Relaxed structures: Co4NiSi10

In Co4NiSi10, every Si atom was replaced by Ge or Sn. Each began in the structure of Co4NiSi10, and the atoms and the lattice relaxed within its symmetry.

Co4NiSi10 (I4/mmm), relaxed in PBE (CP2K):
{"group": "I4/mmm", "cell": {"a": 3.795, "c": 26.855}, "sites": [["Co", "4e", 0, 0, 0.2], ["Co", "4e", 0, 0, 0.4005], ["Ni", "2a", 0, 0, 0], ["Si", "4d", 0, 0.5, 0.25], ["Si", "8g", 0, 0.5, 0.0513], ["Si", "8g", 0, 0.5, 0.1503]]}

Co4NiGe10 (I4/mmm), relaxed in PBE (CP2K):
{"group": "I4/mmm", "cell": {"a": 4.042, "c": 28.58}, "sites": [["Co", "4e", 0, 0, 0.2], ["Co", "4e", 0, 0, 0.4003], ["Ge", "4d", 0, 0.5, 0.25], ["Ge", "8g", 0, 0.5, 0.0512], ["Ge", "8g", 0, 0.5, 0.1505], ["Ni", "2a", 0, 0, 0]]}

Co4NiSn10 (I4/mmm), relaxed in PBE (CP2K):
{"group": "I4/mmm", "cell": {"a": 4.447, "c": 31.411}, "sites": [["Co", "4e", 0, 0, 0.1999], ["Co", "4e", 0, 0, 0.4006], ["Ni", "2a", 0, 0, 0], ["Sn", "4d", 0, 0.5, 0.25], ["Sn", "8g", 0, 0.5, 0.0509], ["Sn", "8g", 0, 0.5, 0.1504]]}

Co4NiGe10 (I4/mmm), held on the lattice of Co4NiSi10, relaxed in PBEsol (VASP):
{"group": "I4/mmm", "cell": {"a": 3.761, "c": 26.627}, "sites": [["Co", "4e", 0, 0, 0.2001], ["Co", "4e", 0, 0, 0.4004], ["Ge", "4d", 0, 0.5, 0.25], ["Ge", "8g", 0, 0.5, 0.0507], ["Ge", "8g", 0, 0.5, 0.1502], ["Ni", "2a", 0, 0, 0]]}

Co4NiGe10 (I4/mmm), held on the lattice of Co4NiSi10, relaxed in PBE (CP2K):
{"group": "I4/mmm", "cell": {"a": 3.795, "c": 26.855}, "sites": [["Co", "4e", 0, 0, 0.2001], ["Co", "4e", 0, 0, 0.4004], ["Ge", "4d", 0, 0.5, 0.25], ["Ge", "8g", 0, 0.5, 0.0507], ["Ge", "8g", 0, 0.5, 0.1503], ["Ni", "2a", 0, 0, 0]]}
